Relaxed structures: TiSnPtSe6

Sheets with different numbers of (0001) layers were taken from layered TiSnPtSe6, stacked as in the bulk. Each sheet stands free in vacuum, and its atoms and in-plane lattice relaxed.

TiSnPtSe6 (P312), relaxed in rVV10:
{"group": "P312", "cell": {"a": 6.583, "c": 5.884}, "sites": [["Pt", "1c", "1/3", "2/3", 0], ["Se", "6l", 0.024, 0.3382, 0.2538], ["Sn", "1e", "2/3", "1/3", 0], ["Ti", "1a", 0, 0, 0]]}

A sheet of TiSnPtSe6 (P312), 1 layer, unstable to distortion according to a learned potential, relaxed in r2SCAN+rVV10:
9
Lattice="6.3782 0 0 -3.1891 5.5237 0 0 0 15.9811" pbc="T T F"
Se 4.349 0.079 6.499
Se 1.083 1.717 6.499
Se 4.135 3.727 6.499
Pt 0 0 7.991
Ti 3.189 1.841 7.991
Sn 0 3.682 7.991
Se 2.029 0.079 9.482
Se 5.295 1.717 9.482
Se 2.243 3.727 9.482

A sheet of TiSnPtSe6 (P312), 1 layer, unstable to distortion according to a learned potential, relaxed in rVV10:
9
Lattice="6.4925 0 0 -3.2463 5.6227 0 0 0 15.9811" pbc="T T F"
Se 4.424 0.104 6.467
Se 1.124 1.74 6.467
Se 4.191 3.779 6.467
Pt 0 0 7.991
Ti 3.246 1.874 7.991
Sn 0 3.748 7.991
Se 2.069 0.104 9.514
Se 5.369 1.74 9.514
Se 2.302 3.779 9.514

A sheet of TiSnPtSe6 (P312), 2 layers, relaxed in r2SCAN+rVV10:
18
Lattice="6.3875 0 0 -3.1937 5.5317 0 0 0 21.8522" pbc="T T F"
Se 4.369 0.132 6.372
Se 1.124 1.682 6.372
Se 4.088 3.717 6.372
Sn 0 3.688 7.719
Pt 0 0 7.863
Ti 3.194 1.844 8.02
Se 2.05 0.027 9.344
Se 5.339 1.762 9.344
Se 2.192 3.743 9.344
Se 4.337 0.027 12.508
Se 1.049 1.762 12.508
Se 4.195 3.743 12.508
Ti 3.194 1.844 13.832
Pt 0 0 13.989
Sn 0 3.688 14.133
Se 2.019 0.132 15.48
Se 5.263 1.682 15.48
Se 2.299 3.717 15.48

A sheet of TiSnPtSe6 (P312), 2 layers, relaxed in rVV10:
18
Lattice="6.5115 0 0 -3.2558 5.6392 0 0 0 21.8522" pbc="T T F"
Se 4.456 0.184 6.389
Se 1.187 1.688 6.389
Se 4.124 3.767 6.389
Sn 0 3.759 7.682
Pt 0 0 7.911
Ti 3.256 1.88 8.143
Se 2.102 0.026 9.415
Se 5.438 1.807 9.415
Se 2.228 3.806 9.415
Se 4.41 0.026 12.437
Se 1.074 1.807 12.437
Se 4.284 3.806 12.437
Ti 3.256 1.88 13.709
Pt 0 0 13.941
Sn 0 3.759 14.17
Se 2.056 0.184 15.463
Se 5.324 1.688 15.463
Se 2.388 3.767 15.463

A sheet of TiSnPtSe6 (P312), 4 layers, relaxed in r2SCAN+rVV10:
36
Lattice="6.3937 0 0 -3.1968 5.5371 0 0 0 33.5944" pbc="T T F"
Se 4.376 0.137 6.122
Se 1.128 1.679 6.122
Se 4.087 3.721 6.122
Sn 0 3.691 7.454
Pt 0 0 7.614
Ti 3.197 1.846 7.78
Se 2.056 0.021 9.09
Se 5.348 1.77 9.09
Se 2.187 3.746 9.09
Se 4.363 0.119 12.262
Se 1.119 1.699 12.262
Se 4.109 3.719 12.262
Sn 0 3.691 13.641
Pt 0 0 13.746
Ti 3.197 1.846 13.879
Se 2.046 0.038 15.232
Se 5.338 1.753 15.232
Se 2.206 3.746 15.232
Se 4.347 0.038 18.362
Se 1.056 1.753 18.362
Se 4.187 3.746 18.362
Ti 3.197 1.846 19.716
Pt 0 0 19.849
Sn 0 3.691 19.953
Se 2.031 0.119 21.333
Se 5.275 1.699 21.333
Se 2.285 3.719 21.333
Se 4.338 0.021 24.504
Se 1.046 1.77 24.504
Se 4.207 3.746 24.504
Ti 3.197 1.846 25.814
Pt 0 0 25.98
Sn 0 3.691 26.14
Se 2.018 0.137 27.472
Se 5.266 1.679 27.472
Se 2.307 3.721 27.472

A sheet of TiSnPtSe6 (P312), 4 layers, relaxed in rVV10:
36
Lattice="6.5235 0 0 -3.2617 5.6495 0 0 0 33.5944" pbc="T T F"
Se 4.47 0.189 6.22
Se 1.191 1.684 6.22
Se 4.124 3.776 6.22
Sn 0 3.766 7.494
Pt 0 0 7.746
Ti 3.262 1.883 7.978
Se 2.113 0.018 9.238
Se 5.451 1.821 9.238
Se 2.221 3.811 9.238
Se 4.451 0.174 12.273
Se 1.187 1.708 12.273
Se 4.148 3.768 12.273
Sn 0 3.766 13.587
Pt 0 0 13.779
Ti 3.262 1.883 14.02
Se 2.098 0.034 15.294
Se 5.445 1.8 15.294
Se 2.242 3.815 15.294
Se 4.425 0.034 18.3
Se 1.079 1.8 18.3
Se 4.282 3.815 18.3
Ti 3.262 1.883 19.574
Pt 0 0 19.815
Sn 0 3.766 20.007
Se 2.073 0.174 21.321
Se 5.337 1.708 21.321
Se 2.376 3.768 21.321
Se 4.411 0.018 24.356
Se 1.072 1.821 24.356
Se 4.302 3.811 24.356
Ti 3.262 1.883 25.616
Pt 0 0 25.849
Sn 0 3.766 26.1
Se 2.053 0.189 27.375
Se 5.333 1.684 27.375
Se 2.399 3.776 27.375
